Relaxed structures: Li3Sb

In Li3Sb, every Li atom was replaced by Na or K. Each began in the structure of Li3Sb, and the atoms and the lattice relaxed within its symmetry.

Li3Sb (Fm-3m), relaxed in RPBE (GPAW):
{"group": "Fm-3m", "cell": {"a": 6.632}, "sites": [["Li", "4b", 0, 0, 0.5], ["Li", "8c", 0.25, 0.25, 0.25], ["Sb", "4a", 0, 0, 0]]}

Na3Sb (Fm-3m), relaxed in PBEsol (Quantum ESPRESSO):
{"group": "Fm-3m", "cell": {"a": 7.446}, "sites": [["Na", "4b", 0, 0, 0.5], ["Na", "8c", 0.25, 0.25, 0.25], ["Sb", "4a", 0, 0, 0]]}

Na3Sb (Fm-3m), relaxed in PBE+D3(BJ) (CP2K):
{"group": "Fm-3m", "cell": {"a": 7.388}, "sites": [["Na", "4b", 0, 0, 0.5], ["Na", "8c", 0.25, 0.25, 0.25], ["Sb", "4a", 0, 0, 0]]}

K3Sb (Fm-3m), relaxed in RPBE (GPAW):
{"group": "Fm-3m", "cell": {"a": 8.75}, "sites": [["K", "4b", 0, 0, 0.5], ["K", "8c", 0.25, 0.25, 0.25], ["Sb", "4a", 0, 0, 0]]}
